Crystal record: CeSn3O8 (Pm-3m)

This crystal was derived from CeO2 (Fm-3m) by replacing 75% of the Ce by Sn in an ordered pattern.

How was it computed?
We optimised the atoms and lattice with plane-wave HSE06 in our DFT code, keeping the symmetry. For comparison we relaxed it with r2SCAN (our DFT code) and the machine-learned potential MACE-MPA-0.

Computing times, on virtual CPUs of a shared AMD EPYC server
Method | k-points | One run
HSE06 (our DFT code) | 6×6×6 | 1.8 min on 4 CPUs
r2SCAN (our DFT code) | 6×6×6 | 34 s on 1 CPU
r2SCAN+rVV10 (VASP) | 6×6×6 | not given
MACE-MPA-0 | n/a | under 1 s on 1 CPU
One run is the wall time to compute the 12-atom cell from scratch, at fixed geometry with those k-points, plus any analysis of its bands, orbitals and charges, which differs between methods.

A machine-learned potential finds that this structure, once disturbed, distorts and gains at least 140 meV per atom.

Where are the atoms?
The crystal is cubic (Pm-3m). Its primitive cell in extended XYZ format, in Å:
12
Lattice="0 0 -5.1516 0 -5.1516 0 -5.1516 0 0" pbc="T T T"
O -3.902 -3.826 -3.902
O -1.25 -1.326 -3.902
O -1.25 -3.826 -1.25
O -3.902 -1.326 -1.25
O -1.25 -1.326 -1.25
O -3.902 -3.826 -1.25
O -3.902 -1.326 -3.902
O -1.25 -3.826 -3.902
Sn 0 0 0
Sn -2.576 -2.576 0
Sn 0 -2.576 -2.576
Ce -2.576 0 -2.576

What does the calculation predict?
Property | Method and value
Band gap (eV) | HSE06 gives 1.96, r2SCAN gives 0.99
Formation energy (eV/atom) | HSE06 gives −1.858, r2SCAN gives −2.020, MACE-MPA-0 gives −2.033
Volume per atom (Å³) | HSE06 gives 11.39, r2SCAN gives 11.56, MACE-MPA-0 gives 11.90
Harmonic-mean electron mass (m_e) | r2SCAN gives 0.208

In HSE06 the gap is indirect. Local-orbital PBEsol in the program CP2K disagrees on the band gap, giving 0.00 eV. optPBE-vdW typically makes a semiconductor's gap 1.0 eV too narrow. OptPBE-vdW in the program VASP disagrees on the band gap, giving 0.22 eV.

What is known of its stability?
At 0 K, PBEsol in our DFT code finds it unstable against strain.